Relaxed structures: CaCu2Sn2

In CaCu2Sn2, every Ca atom was replaced by Mg or Eu. Each began in the structure of CaCu2Sn2, and the atoms and the lattice relaxed within its symmetry.

CaCu2Sn2 (C2/m), relaxed in PBEsol (our DFT code):
{"group": "C2/m", "cell": {"a": 10.816, "b": 4.184, "c": 4.796, "beta": 107.81}, "sites": [["Ca", "2a", 0, 0, 0], ["Cu", "4i", 0.2383, 0.5, 0.1329], ["Sn", "4i", 0.1433, 0.5, 0.568]]}

CaCu2Sn2 (C2/m), relaxed in rVV10 (VASP):
{"group": "C2/m", "cell": {"a": 11.101, "b": 4.288, "c": 4.901, "beta": 108.32}, "sites": [["Ca", "2a", 0, 0, 0], ["Cu", "4i", 0.239, 0.5, 0.1323], ["Sn", "4i", 0.1419, 0.5, 0.5637]]}

CaCu2Sn2 (C2/m), relaxed in AM05 (SIESTA):
{"group": "C2/m", "cell": {"a": 10.859, "b": 4.178, "c": 4.837, "beta": 107.99}, "sites": [["Ca", "2a", 0, 0, 0], ["Cu", "4i", 0.2371, 0.5, 0.1289], ["Sn", "4i", 0.1425, 0.5, 0.5644]]}

MgCu2Sn2 (C2/m), relaxed in rVV10 (VASP):
{"group": "C2/m", "cell": {"a": 9.769, "b": 4.319, "c": 5.101, "beta": 97.56}, "sites": [["Cu", "4i", 0.2358, 0.5, 0.1275], ["Mg", "2a", 0, 0, 0], ["Sn", "4i", 0.147, 0.5, 0.6085]]}

MgCu2Sn2 (C2/m), relaxed in r2SCAN (our DFT code):
{"group": "C2/m", "cell": {"a": 9.741, "b": 4.226, "c": 4.94, "beta": 98.57}, "sites": [["Cu", "4i", 0.2376, 0.5, 0.1285], ["Mg", "2a", 0, 0, 0], ["Sn", "4i", 0.1467, 0.5, 0.6039]]}

MgCu2Sn2 (C2/m), relaxed in HSE06 (our DFT code):
{"group": "C2/m", "cell": {"a": 9.631, "b": 4.25, "c": 5.034, "beta": 98.48}, "sites": [["Cu", "4i", 0.2322, 0.5, 0.1272], ["Mg", "2a", 0, 0, 0], ["Sn", "4i", 0.1482, 0.5, 0.6069]]}

MgCu2Sn2 (C2/m), relaxed in AM05 (SIESTA):
{"group": "C2/m", "cell": {"a": 9.709, "b": 4.144, "c": 5.011, "beta": 99.77}, "sites": [["Cu", "4i", 0.229, 0.5, 0.1219], ["Mg", "2a", 0, 0, 0], ["Sn", "4i", 0.1468, 0.5, 0.5972]]}

EuCu2Sn2 (C2/m), spin-polarized, relaxed in PBEsol (our DFT code):
{"group": "C2/m", "cell": {"a": 11.011, "b": 4.241, "c": 4.722, "beta": 109.32}, "sites": [["Cu", "4i", 0.2423, 0.5, 0.1424], ["Eu", "2a", 0, 0, 0], ["Sn", "4i", 0.1403, 0.5, 0.5664]]}

EuCu2Sn2 (C2/m), spin-polarized, relaxed in r2SCAN (our DFT code):
{"group": "C2/m", "cell": {"a": 11.163, "b": 4.299, "c": 4.75, "beta": 109.13}, "sites": [["Cu", "4i", 0.2434, 0.5, 0.1447], ["Eu", "2a", 0, 0, 0], ["Sn", "4i", 0.1409, 0.5, 0.57]]}

EuCu2Sn2 (C2/m), spin-polarized, relaxed in HSE06 (our DFT code):
{"group": "C2/m", "cell": {"a": 11.144, "b": 4.318, "c": 4.872, "beta": 108.67}, "sites": [["Cu", "4i", 0.2392, 0.5, 0.1385], ["Eu", "2a", 0, 0, 0], ["Sn", "4i", 0.1445, 0.5, 0.5709]]}

EuCu2Sn2 (C2/m), held on the lattice of CaCu2Sn2, spin-polarized, relaxed in PBEsol (our DFT code):
{"group": "C2/m", "cell": {"a": 10.816, "b": 4.184, "c": 4.796, "beta": 107.8}, "sites": [["Cu", "4i", 0.2385, 0.5, 0.1371], ["Eu", "2a", 0, 0, 0], ["Sn", "4i", 0.1419, 0.5, 0.57]]}

EuCu2Sn2 (C2/m), held on the lattice of CaCu2Sn2, spin-polarized, relaxed in r2SCAN (our DFT code):
{"group": "C2/m", "cell": {"a": 10.92, "b": 4.223, "c": 4.804, "beta": 107.55}, "sites": [["Cu", "4i", 0.2397, 0.5, 0.1389], ["Eu", "2a", 0, 0, 0], ["Sn", "4i", 0.1423, 0.5, 0.5725]]}

EuCu2Sn2 (C2/m), held on the lattice of CaCu2Sn2, spin-polarized, relaxed in HSE06 (our DFT code):
{"group": "C2/m", "cell": {"a": 10.964, "b": 4.21, "c": 4.867, "beta": 107.27}, "sites": [["Cu", "4i", 0.2368, 0.5, 0.1358], ["Eu", "2a", 0, 0, 0], ["Sn", "4i", 0.1439, 0.5, 0.572]]}
